Relaxed structures: SrSnS2

The amount of Ba in SrSnS2 was varied, by putting it in place of one Sr atom in cells of 32 and 16 atoms. In each cell the atoms and the lattice relaxed.

SrSnS2 (Cm), relaxed in r2SCAN (VASP):
{"group": "Cm", "cell": {"a": 6.009, "b": 5.952, "c": 6.012, "beta": 92.31}, "sites": [["S", "2a", 0.0472, 0, 0.493], ["S", "2a", 0.4911, 0, 0.0441], ["Sn", "2a", 0.4872, 0, 0.4802], ["Sr", "2a", 0.4916, 0.5, 0.9949]]}

Ba substituting for Sr in SrSnS2 (Cm), 12.5% Ba, relaxed in r2SCAN (VASP):
32
Lattice="-5.7896 -5.9758 -5.8335 -5.7896 5.9758 -5.8335 6.2762 5.9758 -6.2368" pbc="T T T"
S -5.086 5.976 -14.956
Sr 0.408 5.976 -12.097
Sr -2.63 2.998 -11.993
S 0.389 3.053 -11.736
S -2.609 5.976 -11.714
S 0.389 8.898 -11.736
S -2.719 0 -11.628
S -5.648 2.985 -11.568
S -8.623 0 -11.481
Sn 0.319 2.99 -9.149
S -5.279 5.976 -9.058
Sn -2.677 5.976 -9.107
S 0.733 5.976 -9.09
Sn 0.319 8.962 -9.149
Sn -2.723 0 -9.046
Sn -5.71 2.978 -8.979
S -2.316 2.986 -9
S -2.316 8.965 -9
Sn -8.735 0 -8.87
S -5.353 0 -8.891
S -8.342 2.99 -8.794
Sr 3.16 2.978 -6.16
Sr 0.157 0 -6.142
Sr 0.133 5.976 -6.076
Sr -2.857 -2.982 -5.957
Sr -2.857 2.982 -5.957
S 0.141 2.99 -5.735
S -2.858 0 -5.61
Sn 0.08 2.998 -3.145
Sn -2.937 0 -3.023
S -2.552 2.986 -2.961
Ba -0.149 0 -0.188

Ba substituting for Sr in SrSnS2 (Cm), 12.5% Ba, relaxed in PBEsol (VASP):
32
Lattice="-5.8054 -5.8978 -5.8576 -5.8054 5.8978 -5.8576 6.0775 5.8978 -6.0484" pbc="T T T"
S -5.36 5.898 -14.821
Sr -2.746 2.958 -11.857
Sr 0.243 5.898 -11.91
S -2.733 5.898 -11.671
S -2.832 0 -11.589
S -5.72 2.948 -11.588
S 0.224 3.012 -11.648
S 0.224 8.784 -11.648
S -8.647 0 -11.541
Sn -2.839 0 -8.96
Sn -5.781 2.94 -8.951
Sn 0.156 2.953 -9.013
S -5.452 5.898 -8.999
Sn -2.798 5.898 -9.016
Sn 0.156 8.842 -9.013
Sn -8.755 0 -8.884
S -5.521 0 -8.851
S -2.535 2.948 -8.902
S 0.466 5.898 -8.944
S -2.535 8.847 -8.902
S -8.47 2.95 -8.805
Sr 0.102 0 -6.024
Sr 3.059 2.94 -5.999
Sr 0.081 5.898 -5.963
Sr -2.868 -2.943 -5.903
Sr -2.868 2.943 -5.903
S -2.872 0 -5.659
S 0.085 2.95 -5.73
Sn 0.024 2.958 -3.093
Sn -2.953 0 -3.025
S -2.664 2.948 -2.947
Ba -0.08 0 -0.125

Ba substituting for Sr in SrSnS2 (Cm), 25% Ba, relaxed in r2SCAN (VASP):
16
Lattice="5.7237 0 5.7653 6.0529 5.9934 -0.2872 -6.0529 5.9934 0.2872" pbc="T T T"
S 2.834 5.993 0.179
S -0.13 3.056 0.36
S -0.13 8.931 0.36
S -3.111 5.993 0.475
S 6.289 5.993 2.671
S 3.244 2.99 2.842
S 0.244 5.993 2.85
Sn 2.839 5.993 2.756
S 3.244 8.997 2.842
Sn -0.179 3.014 2.923
Sn -0.179 8.973 2.923
Sn -3.221 5.993 3.058
Sr 8.625 2.992 5.606
Sr 8.625 8.995 5.606
Sr 5.587 5.993 5.654
Ba -0.503 5.993 5.867

Ba substituting for Sr in SrSnS2 (Cm), 25% Ba, relaxed in PBEsol (VASP):
16
Lattice="5.773 0 5.8218 5.9693 5.9175 -0.1554 -5.9693 5.9175 0.1554" pbc="T T T"
Sr 2.921 2.955 -0.066
Sr 2.921 8.88 -0.066
S 2.85 5.917 0.175
S -0.072 3.015 0.275
S -3.01 5.917 0.341
S -0.072 8.82 0.275
S 0.203 5.917 2.847
Sn 2.843 5.917 2.798
S 6.169 5.917 2.799
Sn -0.129 2.968 2.888
S 3.157 2.955 2.897
Sn -0.129 8.867 2.888
S 3.157 8.88 2.897
Sn -3.122 5.917 2.969
Sr 5.701 5.917 5.752
Ba -0.293 5.917 5.855
